Relaxed structures: ZrWCO

In ZrWCO, one Zr atom in 7 was replaced by Ti, Nb or Hf. All runs used one cell of 28 atoms, in which the atoms and the lattice relaxed.

ZrWCO (R3m), relaxed in PBEsol (VASP):
{"group": "R3m", "cell": {"a": 3.135, "c": 16.411}, "sites": [["C", "3a", 0, 0, 0.0035], ["O", "3a", 0, 0, 0.5076], ["W", "3a", 0, 0, 0.7332], ["Zr", "3a", 0, 0, 0.2558]]}

Ti substituting for Zr in ZrWCO (R3m), 1 in 7, relaxed in PBEsol (VASP):
{"group": "R3", "cell": {"a": 8.271, "c": 16.157}, "sites": [["C", "3a", 0, 0, 0.9925], ["C", "9b", 0.0503, 0.8057, 0.6758], ["C", "9b", 0.1452, 0.4284, 0.001], ["O", "3a", 0, 0, 0.5053], ["O", "9b", 0.0543, 0.8397, 0.1777], ["O", "9b", 0.1422, 0.4298, 0.503], ["Ti", "3a", 0, 0, 0.2639], ["W", "3a", 0, 0, 0.7349], ["W", "9b", 0.0467, 0.8181, 0.4008], ["W", "9b", 0.1484, 0.4482, 0.7342], ["Zr", "9b", 0.0467, 0.8014, 0.9179], ["Zr", "9b", 0.1428, 0.4291, 0.2575]]}

Nb substituting for Zr in ZrWCO (R3m), 1 in 7, relaxed in PBEsol (VASP):
{"group": "R3", "cell": {"a": 8.305, "c": 16.255}, "sites": [["C", "3a", 0, 0, 0.9957], ["C", "9b", 0.0491, 0.8103, 0.6679], ["C", "9b", 0.1387, 0.4217, 0.0087], ["Nb", "3a", 0, 0, 0.2681], ["O", "3a", 0, 0, 0.5066], ["O", "9b", 0.0399, 0.8294, 0.1775], ["O", "9b", 0.1497, 0.4264, 0.5055], ["W", "3a", 0, 0, 0.7311], ["W", "9b", 0.0513, 0.8084, 0.3999], ["W", "9b", 0.1591, 0.4382, 0.7329], ["Zr", "9b", 0.0526, 0.8078, 0.9197], ["Zr", "9b", 0.1413, 0.4258, 0.2542]]}

Hf substituting for Zr in ZrWCO (R3m), 1 in 7, relaxed in PBEsol (VASP):
{"group": "R3", "cell": {"a": 8.28, "c": 16.461}, "sites": [["C", "3a", 0, 0, 0.9969], ["C", "9b", 0.048, 0.2368, 0.6647], ["C", "9b", 0.1428, 0.7149, 0.9962], ["Hf", "3a", 0, 0, 0.7434], ["O", "3a", 0, 0, 0.4928], ["O", "9b", 0.0479, 0.2383, 0.1593], ["O", "9b", 0.1514, 0.714, 0.4903], ["W", "3a", 0, 0, 0.2669], ["W", "9b", 0.0446, 0.2372, 0.9337], ["W", "9b", 0.1443, 0.7153, 0.267], ["Zr", "9b", 0.0476, 0.2381, 0.411], ["Zr", "9b", 0.1423, 0.714, 0.7446]]}
